Relaxed structures: AlPSiS

Sheets with different numbers of (0001) layers were taken from layered AlPSiS, stacked as in the bulk. Indices refer to the conventional cell of the ordered crystal (P3m1). Each sheet stands free in vacuum, and its atoms and in-plane lattice relaxed.

AlPSiS (P3m1), relaxed in rVV10 (our DFT code):
{"group": "P3m1", "cell": {"a": 3.598, "c": 7.753}, "sites": [["Al", "1a", 0, 0, 0.9797], ["P", "1b", "1/3", "2/3", 0.4265], ["S", "1c", "2/3", "1/3", 0.8469], ["Si", "1a", 0, 0, 0.2962]]}

AlPSiS (P3m1), relaxed in LDA (GPAW):
{"group": "P3m1", "cell": {"a": 3.519, "c": 7.647}, "sites": [["Al", "1a", 0, 0, 0.9797], ["P", "1b", "1/3", "2/3", 0.4296], ["S", "1c", "2/3", "1/3", 0.843], ["Si", "1a", 0, 0, 0.297]]}

AlPSiS (P3m1), relaxed in r2SCAN+D3(BJ)-ATM (our DFT code):
{"group": "P3m1", "cell": {"a": 3.551, "c": 7.833}, "sites": [["Al", "1a", 0, 0, 0.9826], ["P", "1b", "1/3", "2/3", 0.4208], ["S", "1c", "2/3", "1/3", 0.8523], ["Si", "1a", 0, 0, 0.2936]]}

A sheet of AlPSiS (P3m1), 1 layer, relaxed in HSE06+D3 (VASP):
4
Lattice="3.5371 0 0 -1.7685 3.0632 0 0 0 17.4937" pbc="T T F"
S 1.769 1.021 6.502
Al 0 0 7.547
Si 0 0 9.982
P 0 2.042 10.975

A sheet of AlPSiS (P3m1), 1 layer, relaxed in rVV10 (our DFT code):
4
Lattice="3.5908 0 0 -1.7954 3.1097 0 0 0 17.4937" pbc="T T F"
S 1.795 1.037 6.488
Al 0 0 7.535
Si 0 0 9.986
P 0 2.073 10.996

A sheet of AlPSiS (P3m1), 1 layer, relaxed in r2SCAN+D3(BJ) (our DFT code):
4
Lattice="3.5461 0 0 -1.7731 3.0711 0 0 0 17.4937" pbc="T T F"
S 1.773 1.024 6.506
Al 0 0 7.546
Si 0 0 9.979
P 0 2.047 10.974

A sheet of AlPSiS (P3m1), 1 layer, relaxed in LDA (GPAW):
4
Lattice="3.5108 0 0 -1.7554 3.0405 0 0 0 17.4937" pbc="T T F"
S 1.755 1.013 6.492
Al 0 0 7.552
Si 0 0 9.974
P 0 2.027 10.988

A sheet of AlPSiS (P3m1), 1 layer, relaxed in r2SCAN+D3(BJ)-ATM (our DFT code):
4
Lattice="3.5474 0 0 -1.7737 3.0721 0 0 0 17.4937" pbc="T T F"
S 1.774 1.024 6.507
Al 0 0 7.546
Si 0 0 9.979
P 0 2.048 10.974

A sheet of AlPSiS (P3m1), 2 layers, relaxed in HSE06+D3 (VASP):
8
Lattice="3.5372 0 0 -1.7686 3.0633 0 0 0 25.2468" pbc="T T F"
S 1.769 1.021 6.386
Al 0 0 7.431
Si 0 0 9.867
P 0 2.042 10.858
S 1.769 1.021 14.373
Al 0 0 15.415
Si 0 0 17.85
P 0 2.042 18.843

A sheet of AlPSiS (P3m1), 2 layers, relaxed in rVV10 (our DFT code):
8
Lattice="3.594 0 0 -1.797 3.1125 0 0 0 25.2468" pbc="T T F"
S 1.797 1.037 6.481
Al 0 0 7.526
Si 0 0 9.978
P 0 2.075 10.987
S 1.797 1.037 14.252
Al 0 0 15.297
Si 0 0 17.747
P 0 2.075 18.756

A sheet of AlPSiS (P3m1), 2 layers, relaxed in r2SCAN+D3(BJ) (our DFT code):
8
Lattice="3.5466 0 0 -1.7733 3.0715 0 0 0 25.2468" pbc="T T F"
S 1.773 1.024 6.483
Al 0 0 7.523
Si 0 0 9.956
P 0 2.048 10.949
S 1.773 1.024 14.286
Al 0 0 15.323
Si 0 0 17.754
P 0 2.048 18.75

A sheet of AlPSiS (P3m1), 2 layers, relaxed in LDA (GPAW):
8
Lattice="3.5144 0 0 -1.7572 3.0436 0 0 0 25.2468" pbc="T T F"
S 1.757 1.015 6.533
Al 0 0 7.592
Si 0 0 10.015
P 0 2.029 11.028
S 1.757 1.015 14.205
Al 0 0 15.265
Si 0 0 17.687
P 0 2.029 18.699

A sheet of AlPSiS (P3m1), 2 layers, relaxed in r2SCAN+D3(BJ)-ATM (our DFT code):
8
Lattice="3.5487 0 0 -1.7744 3.0733 0 0 0 25.2468" pbc="T T F"
S 1.774 1.024 6.458
Al 0 0 7.496
Si 0 0 9.929
P 0 2.049 10.922
S 1.774 1.024 14.313
Al 0 0 15.349
Si 0 0 17.781
P 0 2.049 18.776

A sheet of AlPSiS (P3m1), 3 layers, relaxed in HSE06+D3 (VASP):
12
Lattice="3.538 0 0 -1.769 3.064 0 0 0 32.9999" pbc="T T F"
S 1.769 1.021 6.28
Al 0 0 7.325
Si 0 0 9.76
P 0 2.043 10.751
S 1.769 1.021 14.258
Al 0 0 15.3
Si 0 0 17.735
P 0 2.043 18.725
S 1.769 1.021 22.233
Al 0 0 23.275
Si 0 0 25.709
P 0 2.043 26.702

A sheet of AlPSiS (P3m1), 3 layers, relaxed in rVV10 (our DFT code):
12
Lattice="3.5954 0 0 -1.7977 3.1137 0 0 0 32.9999" pbc="T T F"
S 1.798 1.038 6.478
Al 0 0 7.522
Si 0 0 9.974
P 0 2.076 10.982
S 1.798 1.038 14.245
Al 0 0 15.288
Si 0 0 17.739
P 0 2.076 18.747
S 1.798 1.038 22.009
Al 0 0 23.053
Si 0 0 25.503
P 0 2.076 26.512

A sheet of AlPSiS (P3m1), 3 layers, relaxed in r2SCAN+D3(BJ) (our DFT code):
12
Lattice="3.5472 0 0 -1.7736 3.0719 0 0 0 32.9999" pbc="T T F"
S 1.774 1.024 6.475
Al 0 0 7.515
Si 0 0 9.947
P 0 2.048 10.939
S 1.774 1.024 14.265
Al 0 0 15.301
Si 0 0 17.731
P 0 2.048 18.723
S 1.774 1.024 22.048
Al 0 0 23.085
Si 0 0 25.516
P 0 2.048 26.511

A sheet of AlPSiS (P3m1), 3 layers, relaxed in LDA (GPAW):
12
Lattice="3.5156 0 0 -1.7578 3.0446 0 0 0 32.9999" pbc="T T F"
S 1.758 1.015 6.573
Al 0 0 7.631
Si 0 0 10.054
P 0 2.03 11.067
S 1.758 1.015 14.246
Al 0 0 15.305
Si 0 0 17.728
P 0 2.03 18.741
S 1.758 1.015 21.919
Al 0 0 22.978
Si 0 0 25.4
P 0 2.03 26.412

A sheet of AlPSiS (P3m1), 3 layers, relaxed in r2SCAN+D3(BJ)-ATM (our DFT code):
12
Lattice="3.5495 0 0 -1.7747 3.0739 0 0 0 32.9999" pbc="T T F"
S 1.775 1.025 6.412
Al 0 0 7.45
Si 0 0 9.884
P 0 2.049 10.876
S 1.775 1.025 14.263
Al 0 0 15.299
Si 0 0 17.732
P 0 2.049 18.724
S 1.775 1.025 22.111
Al 0 0 23.148
Si 0 0 25.58
P 0 2.049 26.574
